Computed properties of Pb2ZrTiO6 (P21/c)

The starting structure is that of PbZrO3 (Pnma), with half of the Zr replaced by Ti in one ordered arrangement.

How was it computed?
PBEsol: plane-wave DFT (our DFT code), gave the structure
HSE06: hybrid DFT (VASP), at the PBEsol geometry

Computing times, on virtual CPUs of a shared Intel Xeon (Granite Rapids) server
Method | k-points | One run
PBEsol (our DFT code) | 3×4×4 | 2.2 min on 1 CPU
mBJ (VASP) | 3×4×4 | not given
HSE06 (VASP) | 2×2×2 | not given
One run is the wall time to compute the 20-atom cell from scratch, at fixed geometry with those k-points, plus any analysis of its bands, orbitals and charges, which differs between methods.

A machine-learned potential finds that this structure, once disturbed, distorts and gains at least 23 meV per atom. Spin-orbit coupling is left out of the properties listed below, though the crystal holds Pb.

Where are the atoms?
The crystal is monoclinic (P21/c). Its primitive cell in extended XYZ format, in Å:
20
Lattice="8.0767 0 0.0183 0 5.6722 0 0.013 0 5.6531" pbc="T T T"
O 5.974 0.199 0.018
O 0.141 1.07 1.761
O 3.912 1.434 1.406
O 0.148 1.766 4.588
O 3.919 1.402 4.232
O 5.981 2.637 2.844
O 2.109 3.035 2.827
O 4.171 4.27 1.439
O 7.942 3.907 1.084
O 4.177 4.238 4.266
O 7.948 4.602 3.91
O 2.115 5.473 5.654
Ti 4.038 0 0.009
Ti 4.045 2.836 2.836
Zr 0 0 0
Zr 0.006 2.836 2.827
Pb 2.147 5.65 2.836
Pb 2.14 2.858 0.01
Pb 5.949 2.814 5.662
Pb 5.943 0.022 2.835

What does the calculation predict?
Property | Method and value
Band gap (eV) | PBEsol gives 1.33, HSE06 gives 2.48
Formation energy (eV/atom) | PBEsol gives −2.435
Volume per atom (Å³) | PBEsol gives 12.95
Highest TO phonon at Γ (cm⁻¹) | PBEsol gives 791

In PBEsol the gap is direct; the valence edge is mainly O p and Pb s; the conduction edge is mainly Ti d.

What has been measured?
A sample of this composition has been made, with a cell that fits P4mm (Frantti et al., 2000).

What is known of its stability?
At 0 K, PBEsol finds it unstable, with imaginary vibration at the zone centre (down to 201i cm⁻¹).